Relaxed structures from a DFT study of GaN (P63mc) with Ge on 6.25% of the N sites (2.7×10²¹ cm⁻³); periodic array of neutral dopants, at the undoped r2SCAN lattice

They can include metastable forms, forms that only their symmetry keeps from distorting, and reference structures, such as a clean host or a free molecule. Many lattices were held, and may come from another functional.

A doped cell (Ga16GeN15), relaxed in r2SCAN on the undoped crystal's lattice:
{"group": "P3m1", "cell": {"a": 6.368, "c": 10.369}, "sites": [["Ga", "1a", 0, 0, 0.2438], ["Ga", "1a", 0, 0, 0.7516], ["Ga", "1b", "1/3", "2/3", 0.0372], ["Ga", "1b", "1/3", "2/3", 0.5011], ["Ga", "3d", 0.3269, 0.1634, 0.4949], ["Ga", "3d", 0.3376, 0.1688, 0.0011], ["Ga", "3d", 0.5027, 0.0054, 0.2566], ["Ga", "3d", 0.515, 0.0301, 0.7353], ["Ge", "1b", "1/3", "2/3", 0.8249], ["N", "1a", 0, 0, 0.0564], ["N", "1a", 0, 0, 0.5636], ["N", "1b", "1/3", "2/3", 0.3123], ["N", "3d", 0.3268, 0.1634, 0.3112], ["N", "3d", 0.3347, 0.1674, 0.8111], ["N", "3d", 0.5037, 0.0074, 0.5509], ["N", "3d", 0.5057, 0.0114, 0.0726]]}
